Relaxed structures from a DFT study of C on In's site in InSb (F-43m)

They can include metastable forms and reference structures, such as a clean host or a free molecule. Learned potentials proposed many of the starting structures, and made any amorphous part.

A periodic cell (CIn26Sb27, charge -3), relaxed in HSE06:
54
Lattice="9.7811 0 -9.7811 0 9.7811 -9.7811 9.7811 9.7811 0" pbc="T T T"
In 16.337 16.349 -19.52
In 12.915 12.875 -19.351
Sb 10.889 10.988 -18.457
Sb 18.09 18.13 -18.207
Sb 14.648 14.688 -17.955
In 12.854 9.948 -16.503
In 6.613 9.759 -16.367
In 9.98 12.89 -16.439
In 19.471 16.4 -16.376
In 16.281 13.102 -16.268
In 13.091 16.326 -16.257
Sb 11.411 8.189 -14.726
Sb 14.645 11.385 -14.699
Sb 8.189 11.462 -14.703
Sb 11.395 14.691 -14.694
Sb 17.986 14.658 -14.619
Sb 14.709 17.994 -14.639
In 12.989 6.527 -13.056
In 9.776 9.789 -13.061
In 13.078 13.101 -13.061
In 16.354 9.836 -12.982
In 16.301 16.288 -13.047
In 9.835 16.359 -12.997
In 3.199 9.746 -12.939
In 19.53 12.923 -12.897
Sb 11.46 4.84 -11.369
Sb 8.17 8.144 -11.399
Sb 14.663 8.143 -11.433
Sb 11.422 11.435 -11.428
Sb 4.866 11.461 -11.377
Sb 8.144 14.698 -11.424
Sb 14.728 14.661 -11.361
Sb 11.141 18.138 -11.222
Sb 18.225 11.042 -11.099
In 12.972 16.397 -9.874
C 9.586 19.186 -9.949
In 9.792 6.472 -9.773
In 6.509 9.789 -9.792
In 13.05 9.789 -9.784
In 16.434 12.928 -9.812
In 9.779 13.061 -9.783
Sb 4.847 8.187 -8.155
Sb 11.396 14.734 -8.167
Sb 8.184 4.849 -8.105
Sb 11.415 8.15 -8.143
Sb 8.134 11.435 -8.14
Sb 14.683 11.425 -8.142
In 6.506 6.532 -6.562
In 9.775 9.791 -6.508
In 13.004 13.062 -6.545
Sb 4.875 4.902 -4.904
Sb 8.131 8.146 -4.888
Sb 11.418 11.416 -4.865
In 6.518 3.256 -3.268

A periodic cell (CIn26Sb27, charge -2, net moment 1 μB), relaxed in HSE06:
54
Lattice="9.7811 0 -9.7811 0 9.7811 -9.7811 9.7811 9.7811 0" pbc="T T T"
In 12.934 12.912 -19.505
In 16.348 16.369 -19.509
Sb 11.002 11.077 -18.349
Sb 18.118 18.168 -18.165
Sb 14.635 14.658 -17.971
In 12.894 9.857 -16.457
In 9.84 12.919 -16.417
In 19.475 16.375 -16.375
In 16.359 19.514 -16.36
In 16.27 13.079 -16.28
In 13.063 16.291 -16.283
Sb 11.395 8.164 -14.712
Sb 8.147 11.423 -14.69
Sb 14.647 11.372 -14.696
Sb 11.377 14.659 -14.707
Sb 14.687 17.941 -14.659
Sb 17.962 14.647 -14.635
In 13.018 6.538 -13.056
In 9.782 9.792 -13.053
In 13.066 13.079 -13.07
In 16.376 9.834 -12.96
In 16.304 16.284 -13.041
In 9.844 16.373 -12.989
In 12.985 19.505 -12.976
In 19.532 12.927 -12.933
Sb 11.424 4.872 -11.41
Sb 8.163 8.15 -11.405
Sb 14.671 8.153 -11.419
Sb 4.88 11.42 -11.42
Sb 11.418 11.434 -11.426
Sb 14.712 14.649 -11.381
Sb 8.149 14.711 -11.417
Sb 11.187 18.17 -11.204
Sb 18.239 11.098 -11.088
In 12.972 16.371 -9.865
C 9.682 19.318 -9.866
In 9.788 6.495 -9.774
In 6.516 9.79 -9.784
In 13.04 9.789 -9.786
In 16.399 12.929 -9.805
In 9.773 13.059 -9.788
Sb 4.857 8.163 -8.169
Sb 11.394 14.715 -8.166
Sb 8.148 4.876 -8.137
Sb 11.413 8.149 -8.145
Sb 8.137 11.433 -8.143
Sb 14.673 11.411 -8.139
In 6.507 6.542 -6.537
In 9.774 9.789 -6.516
In 13.011 13.056 -6.539
Sb 4.878 4.898 -4.902
Sb 8.144 8.154 -4.88
Sb 11.419 11.405 -4.875
In 6.526 3.273 -3.261

A periodic cell (CIn26Sb27, charge +1), relaxed in DD-RSH-CAM:
54
Lattice="9.7811 0 -9.7811 0 9.7811 -9.7811 9.7811 9.7811 0" pbc="T T T"
Sb 11.089 11.125 -18.233
Sb 18.19 18.225 -18.208
Sb 14.67 14.659 -17.963
In 12.949 9.771 -16.374
In 16.291 13.053 -16.288
In 13.063 16.285 -16.29
Sb 11.401 8.158 -14.66
Sb 14.673 11.387 -14.674
Sb 11.397 14.665 -14.677
Sb 17.952 14.668 -14.667
Sb 14.674 17.966 -14.675
Sb 8.147 11.413 -14.643
In 13.059 13.05 -13.054
In 16.283 16.283 -13.052
In 9.777 9.773 -13.019
In 9.783 16.366 -12.976
Sb 11.41 4.924 -11.403
Sb 8.132 8.141 -11.42
Sb 14.672 8.165 -11.416
Sb 4.918 11.413 -11.387
Sb 11.415 11.42 -11.429
Sb 8.171 14.665 -11.404
Sb 14.673 14.66 -11.38
Sb 18.246 11.125 -11.109
Sb 11.161 18.221 -11.135
In 9.779 6.551 -9.779
In 6.551 9.777 -9.762
In 13.012 9.771 -9.799
In 9.784 13.014 -9.781
C 9.78 19.492 -9.787
In 6.613 3.172 -9.737
In 3.209 6.576 -9.748
Sb 8.146 4.923 -8.157
Sb 14.636 11.408 -8.172
Sb 11.393 14.665 -8.156
Sb 11.428 8.139 -8.142
Sb 4.893 8.169 -8.145
Sb 8.15 11.422 -8.133
In 6.579 0.055 -6.588
In 9.721 3.194 -6.592
In 0.008 6.591 -6.582
In 3.268 3.276 -6.52
In 6.512 6.534 -6.51
In 9.785 9.771 -6.54
Sb 4.89 4.898 -4.891
Sb 8.165 8.155 -4.896
Sb 11.41 11.409 -4.914
In 6.511 3.28 -3.252
In 3.27 6.531 -3.265
In 3.21 0.051 -3.193
In 0.056 3.19 -3.182
In 6.61 9.77 -3.191
In 3.161 3.173 -0.037
In 6.577 6.575 -0.025

A periodic cell (CIn26Sb27, net moment 1 μB), relaxed in DD-RSH-CAM:
54
Lattice="9.7811 0 -9.7811 0 9.7811 -9.7811 9.7811 9.7811 0" pbc="T T T"
In 16.367 16.37 -19.538
Sb 11.084 11.13 -18.254
Sb 18.171 18.222 -18.172
Sb 14.652 14.649 -17.964
In 12.942 9.788 -16.392
In 19.53 16.375 -16.366
In 16.288 13.059 -16.284
In 13.065 16.284 -16.288
Sb 11.398 8.156 -14.676
Sb 8.142 11.41 -14.658
Sb 14.669 11.378 -14.678
Sb 11.393 14.652 -14.692
Sb 17.955 14.659 -14.651
Sb 14.677 17.957 -14.671
In 13.065 13.054 -13.055
In 16.285 16.283 -13.051
In 13.051 6.539 -13.047
In 3.207 9.784 -12.981
In 9.781 9.781 -13.029
In 16.398 9.799 -12.953
In 9.827 16.376 -12.972
Sb 11.408 4.917 -11.412
Sb 8.137 8.147 -11.42
Sb 14.683 8.162 -11.407
Sb 4.908 11.409 -11.412
Sb 11.418 11.424 -11.425
Sb 8.171 14.693 -11.401
Sb 14.69 14.655 -11.379
Sb 11.189 18.223 -11.157
Sb 18.25 11.141 -11.09
In 6.608 3.17 -9.751
In 9.779 6.542 -9.777
In 6.535 9.781 -9.77
In 13.028 9.777 -9.791
In 9.781 13.029 -9.781
In 12.982 16.368 -9.796
C 9.774 19.477 -9.789
Sb 8.145 4.915 -8.152
Sb 4.885 8.161 -8.152
Sb 14.651 11.409 -8.153
Sb 11.393 14.688 -8.161
Sb 11.424 8.145 -8.14
Sb 8.144 11.424 -8.137
In 9.743 3.18 -6.603
In 16.357 9.787 -6.585
In 3.254 3.281 -6.525
In 6.516 6.541 -6.506
In 9.78 9.778 -6.528
Sb 4.89 4.896 -4.89
Sb 8.166 8.156 -4.877
Sb 11.414 11.41 -4.9
In 0.026 3.179 -3.174
In 6.529 3.284 -3.249
In 3.166 3.169 -0.036

A periodic cell (CIn26Sb27, charge -1), relaxed in DD-RSH-CAM:
54
Lattice="9.7811 0 -9.7811 0 9.7811 -9.7811 9.7811 9.7811 0" pbc="T T T"
In 16.377 16.388 -19.47
Sb 11.082 11.138 -18.274
Sb 18.142 18.233 -18.117
Sb 14.635 14.632 -17.971
In 12.934 9.802 -16.411
In 19.48 16.381 -16.368
In 16.278 13.068 -16.265
In 13.053 16.263 -16.29
In 16.337 19.512 -16.331
Sb 11.389 8.158 -14.692
Sb 8.129 11.415 -14.667
Sb 14.67 11.361 -14.671
Sb 11.377 14.635 -14.7
Sb 14.682 17.91 -14.663
Sb 17.973 14.642 -14.628
In 13.082 13.068 -13.059
In 13.064 6.579 -13.042
In 9.789 9.802 -13.038
In 6.56 13.096 -13.013
In 16.311 16.272 -13.032
In 9.88 16.393 -12.955
In 13.014 19.507 -13.003
In 16.426 9.844 -12.909
Sb 11.423 4.928 -11.419
Sb 8.15 8.165 -11.413
Sb 14.706 8.176 -11.379
Sb 4.908 11.413 -11.444
Sb 11.428 11.441 -11.416
Sb 14.719 14.644 -11.365
Sb 8.183 14.738 -11.38
Sb 11.238 18.234 -11.185
Sb 18.275 11.177 -11.056
In 12.986 16.384 -9.85
In 9.787 6.542 -9.774
In 6.528 9.804 -9.771
In 13.043 9.8 -9.771
In 9.792 13.057 -9.768
C 9.771 19.477 -9.789
In 6.614 3.172 -9.744
Sb 4.884 8.161 -8.163
Sb 11.404 14.733 -8.157
Sb 8.15 4.925 -8.134
Sb 11.427 8.156 -8.13
Sb 8.148 11.441 -8.129
Sb 14.668 11.418 -8.112
In 9.764 3.159 -6.617
In 3.249 3.31 -6.522
In 6.532 6.576 -6.491
In 9.789 9.799 -6.509
Sb 4.903 4.92 -4.879
Sb 11.445 11.416 -4.881
Sb 8.183 8.176 -4.841
In 0.025 3.17 -3.16
In 3.169 3.158 -0.04

A periodic cell (CIn26Sb27, charge -3), relaxed in DD-RSH-CAM:
54
Lattice="9.7811 0 -9.7811 0 9.7811 -9.7811 9.7811 9.7811 0" pbc="T T T"
In 16.336 16.35 -19.517
In 12.907 12.868 -19.341
Sb 10.883 10.978 -18.462
Sb 18.089 18.133 -18.208
Sb 14.644 14.685 -17.958
In 12.849 9.96 -16.508
In 6.616 9.759 -16.367
In 9.991 12.883 -16.447
In 19.466 16.404 -16.376
In 16.278 13.103 -16.265
In 13.091 16.325 -16.257
Sb 11.416 8.191 -14.732
Sb 14.643 11.38 -14.7
Sb 8.194 11.467 -14.706
Sb 11.392 14.688 -14.697
Sb 17.991 14.656 -14.618
Sb 14.709 17.997 -14.639
In 12.987 6.528 -13.056
In 9.778 9.788 -13.063
In 13.08 13.101 -13.064
In 16.357 9.844 -12.979
In 16.301 16.285 -13.047
In 9.839 16.361 -12.998
In 3.199 9.746 -12.936
In 19.524 12.92 -12.89
Sb 11.464 4.834 -11.367
Sb 8.17 8.143 -11.399
Sb 14.666 8.143 -11.436
Sb 11.424 11.436 -11.43
Sb 4.863 11.465 -11.373
Sb 8.144 14.701 -11.424
Sb 14.729 14.659 -11.356
Sb 11.14 18.141 -11.222
Sb 18.228 11.037 -11.096
C 9.586 19.181 -9.95
In 12.973 16.401 -9.879
In 9.792 6.468 -9.773
In 6.507 9.788 -9.79
In 13.052 9.789 -9.785
In 16.441 12.925 -9.818
In 9.779 13.061 -9.783
Sb 4.841 8.189 -8.151
Sb 11.395 14.74 -8.167
Sb 8.185 4.844 -8.102
Sb 11.414 8.149 -8.144
Sb 8.132 11.436 -8.139
Sb 14.685 11.427 -8.144
In 6.506 6.533 -6.564
In 9.774 9.79 -6.506
In 13.003 13.063 -6.545
Sb 4.874 4.904 -4.904
Sb 8.129 8.146 -4.884
Sb 11.416 11.418 -4.863
In 6.518 3.256 -3.268

A periodic cell (CIn26Sb27, charge -2, net moment 1 μB), relaxed in DD-RSH-CAM:
54
Lattice="9.7811 0 -9.7811 0 9.7811 -9.7811 9.7811 9.7811 0" pbc="T T T"
In 12.927 12.907 -19.498
In 16.348 16.37 -19.504
Sb 10.997 11.07 -18.354
Sb 18.118 18.171 -18.166
Sb 14.632 14.655 -17.975
In 12.889 9.867 -16.461
In 9.848 12.914 -16.424
In 19.47 16.378 -16.376
In 16.361 19.513 -16.361
In 16.267 13.08 -16.277
In 13.063 16.289 -16.283
Sb 11.398 8.165 -14.717
Sb 8.15 11.425 -14.692
Sb 14.646 11.367 -14.697
Sb 11.373 14.657 -14.709
Sb 14.687 17.943 -14.658
Sb 17.966 14.645 -14.634
In 13.017 6.539 -13.056
In 9.784 9.791 -13.054
In 13.069 13.08 -13.073
In 16.38 9.844 -12.957
In 16.305 16.282 -13.04
In 9.849 16.375 -12.989
In 12.985 19.505 -12.974
In 19.525 12.923 -12.927
Sb 11.425 4.868 -11.41
Sb 8.164 8.15 -11.405
Sb 14.675 8.153 -11.422
Sb 4.878 11.423 -11.417
Sb 11.42 11.437 -11.427
Sb 14.713 14.647 -11.376
Sb 8.149 14.715 -11.417
Sb 11.185 18.173 -11.203
Sb 18.243 11.093 -11.084
In 12.972 16.374 -9.87
C 9.682 19.313 -9.866
In 9.789 6.492 -9.773
In 6.516 9.789 -9.783
In 13.041 9.788 -9.788
In 16.405 12.925 -9.811
In 9.772 13.06 -9.789
Sb 4.853 8.165 -8.167
Sb 11.393 14.719 -8.166
Sb 8.148 4.873 -8.136
Sb 11.413 8.149 -8.144
Sb 8.135 11.435 -8.141
Sb 14.675 11.412 -8.141
In 6.507 6.543 -6.538
In 9.772 9.788 -6.515
In 13.011 13.056 -6.539
Sb 4.878 4.9 -4.902
Sb 8.141 8.154 -4.876
Sb 11.417 11.407 -4.873
In 6.527 3.274 -3.26
